Computed properties of Ca2ScTaO6 (P4/mmm)

This crystal was derived from Ba2FeTaO6 (P4/mmm; itself made from BaTiO3 by substitution) by replacing Fe by Sc, then replacing Ba by Ca.

Method
We optimised the atoms and lattice with plane-wave LDA in VASP, keeping the symmetry. We then ran the hybrid HSE06 (Quantum ESPRESSO) on the result. For comparison we relaxed it with the machine-learned potential MACE-MPA-0.

A machine-learned potential finds that this structure, once disturbed, distorts and gains at least 105 meV per atom.

Structure
The crystal is tetragonal (P4/mmm). Its primitive cell in POSCAR format:
Ca2ScTaO6
1.0
0 2.7963 -2.7963
0 2.7963 2.7963
7.9918 0 0
O Sc Ca Ta
6 1 2 1
Direct
0 0 0.2575
0.5 0 0
0 0.5 0
0 0 0.7425
0.5 0 0.5
0 0.5 0.5
0 0 0
0.5 0.5 0.207
0.5 0.5 0.793
0 0 0.5

Ta has 6 O at 1.94 to 1.98 Å.

Stability
At 0 K, LDA finds it unstable, with imaginary vibration at the zone centre (down to 144i cm⁻¹).

Properties
Property | Method and value
Band gap (eV) | LDA gives 1.87, HSE06 gives 3.54
Formation energy (eV/atom) | LDA gives −3.447, MACE-MPA-0 gives −3.204
Volume per atom (Å³) | LDA gives 12.50, MACE-MPA-0 gives 13.21
Harmonic-mean hole mass (m_e) | LDA gives 0.70
Mean electronic permittivity | LDA gives 4.92
Highest TO phonon at Γ (cm⁻¹) | LDA gives 851, MACE-MPA-0 gives 821

In LDA the gap is direct; the valence edge is mainly O p; the conduction edge is mainly Ta d. Local-orbital PBE in the program CP2K disagrees on the harmonic-mean hole mass, giving 1.47 m_e.

Computing times, on virtual CPUs of a shared server
Method | k-points | One run
LDA (VASP) | 6×6×3 | not given
SCAN (GPAW) | 6×6×3 | 9.8 min on 2 CPUs
HSE06 (Quantum ESPRESSO) | 3×3×2 | not given
MACE-MPA-0 | n/a | under 1 s on 1 CPU
One run is the wall time to compute the 10-atom cell from scratch, at fixed geometry with those k-points, plus any analysis of its bands, orbitals and charges, which differs between methods.